Relaxed structures: La3P2

One point defect at a time was put into La3P2: P vacancy; La vacancy (3-fold site). The perfect cell has 35 atoms. Its lattice was held, and the atoms relaxed.

La3P2 (R-3m), relaxed in PBEsol:
{"group": "R-3m", "cell": {"a": 4.143, "c": 31.173}, "sites": [["La", "3a", 0, 0, 0], ["La", "6c", 0, 0, 0.2265], ["P", "6c", 0, 0, 0.3903]]}

A neutral P vacancy in La3P2 (R-3m), 35-atom cell, relaxed in r2SCAN:
{"group": "R3", "cell": {"a": 11.161, "c": 31.757}, "sites": [["La", "3a", 0, 0, 0.4872], ["La", "3a", 0, 0, 0.7141], ["La", "3a", 0, 0, 0.9415], ["La", "9b", 0.0449, 0.8075, 0.6078], ["La", "9b", 0.0471, 0.8072, 0.1543], ["La", "9b", 0.0479, 0.8094, 0.381], ["La", "9b", 0.1394, 0.4248, 0.7136], ["La", "9b", 0.1443, 0.4277, 0.4872], ["La", "9b", 0.145, 0.4293, 0.9411], ["P", "3a", 0, 0, 0.3244], ["P", "9b", 0.0469, 0.8104, 0.9915], ["P", "9b", 0.0498, 0.8098, 0.7709], ["P", "9b", 0.1407, 0.4281, 0.3243], ["P", "9b", 0.1426, 0.4268, 0.1044]]}

A neutral P vacancy in La3P2 (R-3m), 35-atom cell, relaxed in PBEsol:
{"group": "R3", "cell": {"a": 10.962, "c": 31.173}, "sites": [["La", "3a", 0, 0, 0.2022], ["La", "3a", 0, 0, 0.4283], ["La", "3a", 0, 0, 0.6551], ["La", "9b", 0.0439, 0.8066, 0.3214], ["La", "9b", 0.0471, 0.8075, 0.8691], ["La", "9b", 0.0482, 0.8096, 0.0953], ["La", "9b", 0.1403, 0.4261, 0.4281], ["La", "9b", 0.1449, 0.4276, 0.2022], ["La", "9b", 0.1454, 0.4295, 0.6546], ["P", "3a", 0, 0, 0.0387], ["P", "9b", 0.047, 0.8103, 0.7055], ["P", "9b", 0.0499, 0.8099, 0.4854], ["P", "9b", 0.14, 0.4282, 0.0384], ["P", "9b", 0.1427, 0.4269, 0.8189]]}

A neutral La vacancy (3-fold site) in La3P2 (R-3m), 35-atom cell, relaxed in r2SCAN:
{"group": "R3", "cell": {"a": 11.161, "c": 31.757}, "sites": [["La", "3a", 0, 0, 0.0005], ["La", "3a", 0, 0, 0.7736], ["La", "9b", 0.0452, 0.8044, 0.8948], ["La", "9b", 0.0488, 0.8108, 0.6671], ["La", "9b", 0.0489, 0.8122, 0.4392], ["La", "9b", 0.1389, 0.4248, 0.7722], ["La", "9b", 0.144, 0.4258, 0.2282], ["La", "9b", 0.1455, 0.431, 0.9987], ["P", "3a", 0, 0, 0.389], ["P", "3a", 0, 0, 0.6097], ["P", "9b", 0.0478, 0.8103, 0.057], ["P", "9b", 0.0493, 0.8035, 0.2771], ["P", "9b", 0.1409, 0.4296, 0.6096], ["P", "9b", 0.1428, 0.4284, 0.3897]]}

A neutral La vacancy (3-fold site) in La3P2 (R-3m), 35-atom cell, relaxed in PBEsol:
{"group": "R3", "cell": {"a": 10.962, "c": 31.173}, "sites": [["La", "3a", 0, 0, 0.0006], ["La", "3a", 0, 0, 0.7741], ["La", "9b", 0.0452, 0.8055, 0.8939], ["La", "9b", 0.0483, 0.8101, 0.6672], ["La", "9b", 0.0493, 0.8131, 0.4398], ["La", "9b", 0.1402, 0.4258, 0.7731], ["La", "9b", 0.1443, 0.427, 0.2275], ["La", "9b", 0.1449, 0.4306, 0.9989], ["P", "3a", 0, 0, 0.3889], ["P", "3a", 0, 0, 0.6099], ["P", "9b", 0.0483, 0.8102, 0.0573], ["P", "9b", 0.0487, 0.8047, 0.2761], ["P", "9b", 0.1412, 0.4294, 0.6095], ["P", "9b", 0.1425, 0.4283, 0.3899]]}
